Crystal record: Cu4In3Bi (Pmm2)

Cu4In3Bi was modelled from Cu4Sn3Bi (Pmm2; itself made from SnCu by substitution) by replacing Sn by In.

Method
The geometry is from r2SCAN (500 eV cutoff) under symmetry constraints. Values from the hybrid HSE06 and the machine-learned potential MACE-MPA-0 follow a separate relaxation.

Computing times, on virtual CPUs of a shared AMD EPYC server
Method | k-points | One run
r2SCAN | 10×8×6 | 3.7 min on 1 CPU
r2SCAN+SOC | 10×8×6 | 4.8 min on 8 CPUs
HSE06 | 8×7×5 | 73 s on 8 CPUs
MACE-MPA-0 | n/a | under 1 s on 1 CPU
One run is the wall time to compute the 8-atom cell from scratch, at fixed geometry with those k-points, plus any analysis of its bands, orbitals and charges, which differs between methods.

r2SCAN: This metal's shear constants change too much with the k-mesh or smearing to give. HSE06 tends to make a metal's bands too wide and its moments too large, so a GGA is often nearer to measurement. The density of states is a broadened average over interpolated bands, and can be 20% or more from the value at the Fermi level itself.

Structure
The crystal is orthorhombic (Pmm2). Its primitive cell in POSCAR format:
Cu4In3Bi
1.0
4.1573 0 0
0 5.0189 0
0 0 7.3421
Cu In Bi
4 3 1
Direct
0 0.7502 0.003
0 0.2498 0.003
0.5 0.7558 0.4972
0.5 0.2442 0.4972
0.5 0 0.8347
0.5 0.5 0.1714
0 0 0.3259
0 0.5 0.6676

Properties
Property | r2SCAN | HSE06 | MACE-MPA-0
Formation energy (eV/atom) | 0.035 | 0.018 | 0.057
Volume per atom (Å³) | 19.15 | 19.59 | 19.92
Bulk modulus (GPa) | 81 | n/a | 62
Density of states within 0.4 eV of E_F (states/eV per atom) | 0.37 | 0.33 | n/a

It has no band gap in r2SCAN. It has none in HSE06 either.

Stability
At 0 K, PBEsol in a DFT program finds no imaginary vibration at the zone centre. In r2SCAN it is unstable against its elements.